Relaxed structures: CuNiIrS4

In CuNiIrS4, one Ir atom in 4 was replaced by Al, Nb or Rh. All runs used one cell of 28 atoms, in which the atoms and the lattice relaxed.

CuNiIrS4 (Imma), relaxed in r2SCAN:
{"group": "Imma", "cell": {"a": 6.811, "b": 6.952, "c": 9.654}, "sites": [["Cu", "4e", 0, 0.25, 0.6274], ["Ir", "4a", 0, 0, 0], ["Ni", "4c", 0.25, 0.25, 0.25], ["S", "8h", 0, 0.0269, 0.2434], ["S", "8i", 0.2315, 0.25, 0.0126]]}

CuNiIrS4 (Imma), relaxed in HSE06:
{"group": "Imma", "cell": {"a": 6.82, "b": 6.965, "c": 9.654}, "sites": [["Cu", "4e", 0, 0.25, 0.6236], ["Ir", "4a", 0, 0, 0], ["Ni", "4c", 0.25, 0.25, 0.25], ["S", "8h", 0, 0.0323, 0.2419], ["S", "8i", 0.2284, 0.25, 0.0151]]}

CuNiIrS4 (Imma), relaxed in HSEsol:
{"group": "Imma", "cell": {"a": 6.759, "b": 6.896, "c": 9.548}, "sites": [["Cu", "4e", 0, 0.25, 0.6236], ["Ir", "4a", 0, 0, 0], ["Ni", "4c", 0.25, 0.25, 0.25], ["S", "8h", 0, 0.0319, 0.2432], ["S", "8i", 0.2296, 0.25, 0.0148]]}

Al substituting for Ir in CuNiIrS4 (Imma), 1 in 4, relaxed in r2SCAN:
{"group": "P2/m", "cell": {"a": 6.903, "b": 6.846, "c": 9.66, "beta": 90.78}, "sites": [["Al", "1d", 0.5, 0, 0], ["Cu", "2m", 0.2479, 0, 0.3772], ["Cu", "2n", 0.2438, 0.5, 0.1271], ["Ir", "1a", 0, 0, 0], ["Ir", "1f", 0, 0.5, 0.5], ["Ir", "1h", 0.5, 0.5, 0.5], ["Ni", "4o", 0.2526, 0.2483, 0.7511], ["S", "2m", 0.0276, 0, 0.7571], ["S", "2m", 0.4782, 0, 0.7537], ["S", "2n", 0.0303, 0.5, 0.7433], ["S", "2n", 0.4756, 0.5, 0.743], ["S", "4o", 0.2493, 0.2334, 0.9892], ["S", "4o", 0.2497, 0.2682, 0.515]]}

Al substituting for Ir in CuNiIrS4 (Imma), 1 in 4, relaxed in PBEsol:
{"group": "P2/m", "cell": {"a": 6.841, "b": 6.794, "c": 9.581, "beta": 90.99}, "sites": [["Al", "1d", 0.5, 0, 0], ["Cu", "2m", 0.2476, 0, 0.3771], ["Cu", "2n", 0.2425, 0.5, 0.128], ["Ir", "1a", 0, 0, 0], ["Ir", "1f", 0, 0.5, 0.5], ["Ir", "1h", 0.5, 0.5, 0.5], ["Ni", "4o", 0.2533, 0.248, 0.7515], ["S", "2m", 0.0288, 0, 0.7568], ["S", "2m", 0.4784, 0, 0.7529], ["S", "2n", 0.032, 0.5, 0.7439], ["S", "2n", 0.4757, 0.5, 0.7434], ["S", "4o", 0.2487, 0.2347, 0.9892], ["S", "4o", 0.2498, 0.2674, 0.5157]]}

Al substituting for Ir in CuNiIrS4 (Imma), 1 in 4, relaxed in HSE06:
{"group": "P2/m", "cell": {"a": 6.916, "b": 6.852, "c": 9.653, "beta": 90.78}, "sites": [["Al", "1d", 0.5, 0, 0], ["Cu", "2m", 0.2477, 0, 0.3803], ["Cu", "2n", 0.2429, 0.5, 0.1243], ["Ir", "1a", 0, 0, 0], ["Ir", "1f", 0, 0.5, 0.5], ["Ir", "1h", 0.5, 0.5, 0.5], ["Ni", "4o", 0.2527, 0.2491, 0.7511], ["S", "2m", 0.033, 0, 0.7582], ["S", "2m", 0.4735, 0, 0.7537], ["S", "2n", 0.0352, 0.5, 0.7421], ["S", "2n", 0.4693, 0.5, 0.7418], ["S", "4o", 0.2492, 0.2308, 0.9877], ["S", "4o", 0.2498, 0.2713, 0.5168]]}

Al substituting for Ir in CuNiIrS4 (Imma), 1 in 4, relaxed in HSEsol:
{"group": "P2/m", "cell": {"a": 6.844, "b": 6.784, "c": 9.559, "beta": 90.84}, "sites": [["Al", "1d", 0.5, 0, 0], ["Cu", "2m", 0.2473, 0, 0.3803], ["Cu", "2n", 0.2429, 0.5, 0.125], ["Ir", "1a", 0, 0, 0], ["Ir", "1f", 0, 0.5, 0.5], ["Ir", "1h", 0.5, 0.5, 0.5], ["Ni", "4o", 0.2529, 0.2489, 0.7513], ["S", "2m", 0.0326, 0, 0.7573], ["S", "2m", 0.4744, 0, 0.7528], ["S", "2n", 0.0349, 0.5, 0.743], ["S", "2n", 0.4701, 0.5, 0.7426], ["S", "4o", 0.2492, 0.2324, 0.9879], ["S", "4o", 0.2499, 0.2697, 0.5168]]}

Nb substituting for Ir in CuNiIrS4 (Imma), 1 in 4, relaxed in r2SCAN:
28
Lattice="-6.9034 0 0 0 -6.8533 0.0852 0 -0.1175 9.7436" pbc="T T T"
Ir -0.015 -0.061 0.011
S -5.122 -1.586 0.087
S -1.813 -1.586 0.087
Nb -0.015 -3.052 0.237
Cu -3.467 -5.251 1.314
S -0.015 -0.241 2.38
Ni -5.209 -1.806 2.453
Ni -1.725 -1.806 2.453
S -3.467 -0.259 2.529
S -0.015 -3.401 2.57
S -3.467 -3.335 2.558
Cu -0.015 -5.296 3.811
S -5.065 -1.793 4.765
S -1.869 -1.793 4.765
Ir -3.467 -3.503 4.922
Ir -3.467 -0.073 4.869
S -5.069 -5.217 5.107
S -1.865 -5.217 5.107
Cu -0.015 -1.785 6.097
S -3.467 -6.692 7.288
S -3.467 -3.693 7.269
Ni -5.22 -5.2 7.402
Ni -1.715 -5.2 7.402
S -0.015 -6.766 7.473
S -0.015 -3.63 7.454
Cu -3.467 -1.743 8.316
S -5.34 -5.241 9.728
S -1.595 -5.241 9.728

Nb substituting for Ir in CuNiIrS4 (Imma), 1 in 4, relaxed in PBEsol:
28
Lattice="-6.8542 0 0 0 -6.7794 0.1088 0 -0.151 9.647" pbc="T T T"
Ir -0.015 -0.052 0.014
S -5.072 -1.55 0.092
S -1.812 -1.55 0.092
Nb -0.015 -2.997 0.291
Cu -3.442 -5.223 1.303
Ni -5.19 -1.823 2.402
Ni -1.695 -1.823 2.402
S -0.015 -0.261 2.359
S -3.442 -3.322 2.528
S -3.442 -0.295 2.485
S -0.015 -3.392 2.595
Cu -0.015 -5.267 3.813
S -5.037 -1.798 4.703
S -1.848 -1.798 4.703
Ir -3.442 -0.093 4.812
Ir -3.442 -3.49 4.876
S -5.037 -5.183 5.088
S -1.848 -5.183 5.088
Cu -0.015 -1.793 6.042
S -3.442 -6.62 7.24
S -3.442 -3.677 7.209
S -0.015 -6.702 7.421
Ni -5.187 -5.156 7.358
Ni -1.698 -5.156 7.358
S -0.015 -3.61 7.415
Cu -3.442 -1.732 8.233
S -5.307 -5.199 9.653
S -1.578 -5.199 9.653

Nb substituting for Ir in CuNiIrS4 (Imma), 1 in 4, relaxed in HSE06:
28
Lattice="-6.8587 0 0 0 -6.852 0.092 0 -0.126 9.8307" pbc="T T T"
S -5.095 -1.59 0.034
S -1.794 -1.59 0.034
Nb -0.015 -3.027 0.211
Cu -3.445 -5.247 1.326
S -0.015 -0.268 2.36
Ni -5.161 -1.805 2.504
Ni -1.728 -1.805 2.504
S -0.015 -3.37 2.553
S -3.445 -3.296 2.642
S -3.445 -0.316 2.588
Cu -0.015 -5.302 3.842
S -5.021 -1.799 4.862
S -1.869 -1.799 4.862
Ir -3.445 -0.082 4.936
Ir -3.445 -3.509 4.997
S -5.029 -5.223 5.178
S -1.86 -5.223 5.178
Cu -0.015 -1.787 6.175
S -3.445 -6.663 7.339
S -3.445 -3.743 7.319
Ni -5.187 -5.207 7.47
Ni -1.703 -5.207 7.47
S -0.015 -3.662 7.539
S -0.015 -6.742 7.565
Cu -3.445 -1.751 8.331
S -5.32 -5.244 9.795
S -1.569 -5.244 9.795
Ir -0.015 -0.184 9.826

Nb substituting for Ir in CuNiIrS4 (Imma), 1 in 4, relaxed in HSEsol:
28
Lattice="-6.7991 0 0 0 -6.7827 0.0973 0 -0.134 9.705" pbc="T T T"
Ir -0.015 -0.058 0.002
S -5.039 -1.567 0.05
S -1.79 -1.567 0.05
Nb -0.015 -2.996 0.233
Cu -3.415 -5.201 1.309
S -0.015 -0.267 2.346
S -0.015 -3.354 2.549
Ni -5.123 -1.797 2.457
Ni -1.707 -1.797 2.457
S -3.415 -0.313 2.535
S -3.415 -3.274 2.59
Cu -0.015 -5.252 3.808
S -4.989 -1.787 4.78
S -1.84 -1.787 4.78
Ir -3.415 -3.478 4.928
Ir -3.415 -0.087 4.863
S -4.993 -5.175 5.118
S -1.836 -5.175 5.118
Cu -0.015 -1.777 6.094
S -3.415 -3.705 7.238
S -3.415 -6.603 7.259
Ni -5.143 -5.158 7.383
Ni -1.686 -5.158 7.383
S -0.015 -3.623 7.444
S -0.015 -6.684 7.466
Cu -3.415 -1.735 8.237
S -5.268 -5.196 9.681
S -1.562 -5.196 9.681

Rh substituting for Ir in CuNiIrS4 (Imma), 1 in 4, relaxed in r2SCAN:
{"group": "P2/m", "cell": {"a": 6.932, "b": 6.816, "c": 9.656, "beta": 90.13}, "sites": [["Cu", "2m", 0.2507, 0, 0.3732], ["Cu", "2n", 0.2488, 0.5, 0.1261], ["Ir", "1a", 0, 0, 0], ["Ir", "1f", 0, 0.5, 0.5], ["Ir", "1h", 0.5, 0.5, 0.5], ["Ni", "4o", 0.2507, 0.2495, 0.7504], ["Rh", "1d", 0.5, 0, 0], ["S", "2m", 0.0268, 0, 0.7567], ["S", "2m", 0.4736, 0, 0.7564], ["S", "2n", 0.0274, 0.5, 0.7434], ["S", "2n", 0.4739, 0.5, 0.7432], ["S", "4o", 0.25, 0.2682, 0.5131], ["S", "4o", 0.25, 0.232, 0.9869]]}

Rh substituting for Ir in CuNiIrS4 (Imma), 1 in 4, relaxed in PBEsol:
{"group": "P2/m", "cell": {"a": 6.878, "b": 6.752, "c": 9.576, "beta": 90.15}, "sites": [["Cu", "2m", 0.2507, 0, 0.3722], ["Cu", "2n", 0.2487, 0.5, 0.1269], ["Ir", "1a", 0, 0, 0], ["Ir", "1f", 0, 0.5, 0.5], ["Ir", "1h", 0.5, 0.5, 0.5], ["Ni", "4o", 0.2509, 0.2495, 0.7505], ["Rh", "1d", 0.5, 0, 0], ["S", "2m", 0.0276, 0, 0.7562], ["S", "2m", 0.4731, 0, 0.7565], ["S", "2n", 0.0282, 0.5, 0.7439], ["S", "2n", 0.4736, 0.5, 0.7437], ["S", "4o", 0.25, 0.2674, 0.5133], ["S", "4o", 0.2504, 0.2323, 0.9868]]}

Rh substituting for Ir in CuNiIrS4 (Imma), 1 in 4, relaxed in HSE06:
{"group": "P2/m", "cell": {"a": 6.945, "b": 6.829, "c": 9.645, "beta": 90.14}, "sites": [["Cu", "2m", 0.2507, 0, 0.377], ["Cu", "2n", 0.2493, 0.5, 0.1226], ["Ir", "1a", 0, 0, 0], ["Ir", "1f", 0, 0.5, 0.5], ["Ir", "1h", 0.5, 0.5, 0.5], ["Ni", "4o", 0.2506, 0.2496, 0.7504], ["Rh", "1d", 0.5, 0, 0], ["S", "2m", 0.0322, 0, 0.7579], ["S", "2m", 0.4683, 0, 0.7578], ["S", "2n", 0.0327, 0.5, 0.7423], ["S", "2n", 0.4677, 0.5, 0.742], ["S", "4o", 0.25, 0.2713, 0.5153], ["S", "4o", 0.2504, 0.2285, 0.9851]]}

Rh substituting for Ir in CuNiIrS4 (Imma), 1 in 4, relaxed in HSEsol:
{"group": "P2/m", "cell": {"a": 6.873, "b": 6.759, "c": 9.551, "beta": 90.15}, "sites": [["Cu", "2m", 0.2505, 0, 0.3767], ["Cu", "2n", 0.2493, 0.5, 0.123], ["Ir", "1a", 0, 0, 0], ["Ir", "1f", 0, 0.5, 0.5], ["Ir", "1h", 0.5, 0.5, 0.5], ["Ni", "4o", 0.2507, 0.2496, 0.7505], ["Rh", "1d", 0.5, 0, 0], ["S", "2m", 0.0316, 0, 0.757], ["S", "2m", 0.4692, 0, 0.7572], ["S", "2n", 0.0322, 0.5, 0.7432], ["S", "2n", 0.4685, 0.5, 0.7429], ["S", "4o", 0.25, 0.2697, 0.5153], ["S", "4o", 0.2507, 0.2299, 0.9853]]}
